Rh5CuAl6 (Immm)

The starting structure is a calculated one from the Alexandria database (agm006133005).

Method
Our DFT code relaxed the cell in r2SCAN, with our DFT code's soft PAW datasets, plane waves to 500 eV, Gaussian smearing of 0.1 eV. That geometry also served for the hybrid HSE06 (our DFT code). A copy was also relaxed with PBEsol (our DFT code) and the machine-learned potential SevenNet-l3i5.

Computing times, on virtual CPUs of a shared AMD EPYC server
Method | k-points | One run
r2SCAN (our DFT code) | 8×8×8 | 2 min on 1 CPU
r2SCAN (VASP) | 8×8×8 | not given
PBEsol (our DFT code) | 8×8×8 | 69 s on 1 CPU
r2SCAN+rVV10+SOC (our DFT code) | 8×8×8 | 77 s on 4 CPUs
HSE06 (our DFT code) | 8×8×8 | 68 s on 12 CPUs
SevenNet-l3i5 | n/a | under 1 s on 1 CPU
One run is the wall time to compute the 12-atom cell from scratch, at fixed geometry with those k-points, plus any analysis of its bands, orbitals and charges, which differs between methods.

HSE06 tends to make a metal's bands too wide and its moments too large, so a GGA is often nearer to measurement. The density of states is a broadened average over interpolated bands, and can be 20% or more from the value at the Fermi level itself.

Structure
The crystal is orthorhombic, Immm (No. 71), with a = 4.237 Å, b = 5.856 Å, c = 12.769 Å. Its sites are Al 4h (0, 0.247, 1/2), 8l (0, 0.251, 0.1670); Cu 2d (0, 1/2, 0); Rh 2a (0, 0, 0), 4i (0, 0, 0.3318), 4j (1/2, 0, 0.1638).

Properties
Property | Method and value
Formation energy (eV/atom) | r2SCAN gives −0.996, PBEsol gives −0.930, SevenNet-l3i5 gives −0.977
Volume per atom (Å³) | r2SCAN gives 13.20, PBEsol gives 13.13, SevenNet-l3i5 gives 13.54
Bulk modulus (GPa) | PBEsol gives 197, SevenNet-l3i5 gives 180
Density of states within 0.4 eV of E_F (states/eV per atom) | r2SCAN gives 0.33, HSE06 gives 0.24, PBEsol gives 0.35
Shear modulus (GPa) | PBEsol gives 79, SevenNet-l3i5 gives 32
Debye temperature from elasticity (K) | PBEsol gives 450, SevenNet-l3i5 gives 293
Highest phonon at Γ (cm⁻¹) | PBEsol gives 371, SevenNet-l3i5 gives 338

It has no band gap in r2SCAN. It has none in HSE06 either.

Stability
At 0 K, PBEsol finds no imaginary vibration at the zone centre.